As2V2O7 (P21/c)

The starting structure is that of Ni2P2O7 (P21/c), with Ni replaced by V, and P replaced by As.

VASP relaxed the atoms and the lattice in PBE+U, with PBE PAW potentials (O, V_pv, As), a 520 eV cutoff, Gaussian smearing of 0.05 eV, U = 3.25 eV on V d and 5×2×4 k-points along the computed cell's own vectors. r2SCAN was run once at that geometry, with no U, from the same starting spins. The spins are collinear and spin–orbit coupling is left out, so no moment has an orbital part. An atom's moment is the part within a sphere round it, so the atoms' moments needn't add up to the cell's. In a test, such moments on V to Ni lay typically 0.2 to 0.4 μB from measured ordered moments. In a test, a search of spin orders like the one below ended with antiparallel spins for three in four known antiferromagnets, and with parallel ones for seven in eight ferromagnets.

Computing times, on virtual CPUs of a shared server
Method | k-points | Work | Runs | Total CPU time
PBE+U (VASP) | 5×2×4 | 1 cell of 22 atoms, relaxed | 7 | 3.1 h
r2SCAN (VASP) | 5×2×4 | 1 cell of 22 atoms, fixed geometry | 1 | 46 min
A total includes any relaxation, mostly from another method's geometry, and further runs for band edges, spin states, other properties or references, whose cells and meshes can differ.

The PBE+U formation energy is against the pure elements, each relaxed by the same method but with no U on V. It includes the fitted corrections of Wang et al. (2021) that the Materials Project uses: −0.687 eV for each O and −1.700 eV for each V. In a test on known compounds, such values lay typically 0.05 eV per atom from measured enthalpies, and over 0.18 in one case of ten. It doesn't show whether the crystal is stable against other compounds.

The crystal is monoclinic (P21/c). Its 22-atom cell in extended XYZ format, in Å:
22
Lattice="4.9001 0 0.0691 0 10.6406 0 -0.6451 0 5.4564" pbc="T T T"
O 2.127 0 2.763
O 2.45 5.32 0.035
O -0.001 7.331 5.217
O 4.256 3.309 0.308
O 0.322 8.63 2.489
O 3.933 2.011 3.037
O 1.296 3.09 3.994
O 1.618 2.231 1.266
O 2.637 8.41 4.26
O 2.959 7.551 1.532
O 3.49 4.854 3.378
O 3.812 0.467 0.65
O 0.765 5.787 2.147
O 0.443 10.174 4.876
V 0.184 3.674 2.26
V -0.138 1.646 4.988
V 4.071 6.966 3.265
V 4.393 8.995 0.537
As 1.673 6.593 0.93
As 2.905 1.273 1.868
As 1.35 9.368 3.658
As 2.582 4.048 4.596

Spin moments in μB, in the same order of atoms:
PBE+U: 0.00 0.00 0.00 0.00 0.00 0.00 0.00 0.00 0.00 0.00 0.00 0.00 0.00 0.00 2.68 −2.68 −2.68 2.68 0.00 0.00 0.00 0.00
r2SCAN: 0.00 0.00 0.00 0.00 0.00 0.00 0.00 0.00 0.00 0.00 0.00 0.00 0.00 0.00 2.60 −2.60 −2.60 2.60 0.00 0.00 0.00 0.00

Property | Method and value
Net spin moment of the 22-atom cell | PBE+U gives 0.00 μB, r2SCAN gives 0.00 μB
Formation energy | PBE+U gives −1.899 eV/atom
Volume | PBE+U gives 12.95 Å³ per atom

In PBE+U the state given has antiparallel spins that cancel, and a gap at the computed k-points. Its spins started with sizes of 3 μB on V. The crystal was first relaxed from a start with parallel spins, and two other patterns of signs were then tried at that geometry. The lower lay 13 meV per atom of V below the first state, so it was relaxed in its turn and is the one given. The first had parallel spins, with a net moment of 12.00 μB for this cell. An order that wasn't tried may lie lower. The relaxation kept the symmetry of the atoms and their starting spins. Any distortions of under 0.02 Å were then averaged out.